Relaxed structures: RuBi2FeO6

In RuBi2FeO6, every Ru atom was replaced by Al or Sc. Each began in the structure of RuBi2FeO6, and the atoms and the lattice relaxed within its symmetry.

ScBi2FeO6 (C2/m), held on the lattice of RuBi2FeO6, spin-polarized, relaxed in PBEsol (VASP):
{"group": "C2/m", "cell": {"a": 5.699, "b": 5.326, "c": 7.985, "beta": 90.76}, "sites": [["Bi", "4i", 0.0883, 0, 0.7578], ["Fe", "2b", 0, 0.5, 0], ["O", "4e", 0.25, 0.25, 0], ["O", "4f", 0.25, 0.25, 0.5], ["O", "4i", 0.0239, 0.5, 0.2358], ["Sc", "2d", 0, 0.5, 0.5]]}
